Trigonal SnGe7Pb4 from first principles

SnGe7Pb4 was modelled from SnGe7Si4 (P3m1; itself made from Ge by substitution) by replacing Si by Pb.

How was it computed?
Structure relaxed by PBEsol in the program GPAW. Relaxed separately: the machine-learned potential PET-MAD-S 1.6.

Computing times, on virtual CPUs of a shared server
Method | k-points | One run
PBEsol (GPAW) | 9×9×2 | 88 s on 8 CPUs
PET-MAD-S 1.6 | n/a | under 1 s on 1 CPU
One run is the wall time to compute the 12-atom cell from scratch, at fixed geometry with those k-points, plus any analysis of its bands, orbitals and charges, which differs between methods.

The density of states is a broadened average over interpolated bands, and can be 20% or more from the value at the Fermi level itself.

Where are the atoms?
The crystal is trigonal (P3m1). Its primitive cell in fractional coordinates:
a, b, c = 4.324, 4.324, 21.715 Å; α, β, γ = 90°, 90°, 120°
Pb 0.3333 0.6667 0.8208
Pb 0.6667 0.3333 0.5375
Pb 0.3333 0.6667 0.3445
Pb 0.6667 0.3333 0.1738
Ge 0.6667 0.3333 0.9807
Ge 0.6667 0.3333 0.8666
Ge 0.3333 0.6667 0.6944
Ge 0.6667 0.3333 0.6633
Ge 0.6667 0.3333 0.2993
Ge 0.3333 0.6667 0.1278
Ge 0.3333 0.6667 0.0137
Sn 0.3333 0.6667 0.4775

What does the calculation predict?
Formation energy (eV/atom): PBEsol gives 0.251, PET-MAD-S 1.6 gives 0.219
Volume per atom (Å³): PBEsol gives 29.31, PET-MAD-S 1.6 gives 30.14
Bulk modulus (GPa): PET-MAD-S 1.6 gives 47
Density of states within 0.4 eV of E_F (states/eV per atom): PBEsol gives 0.25

It has no band gap in PBEsol.

What is known of its stability?
At 0 K, PET-MAD-S 1.6 finds no imaginary vibration in a supercell of 48 atoms. In PBEsol it is unstable against its elements.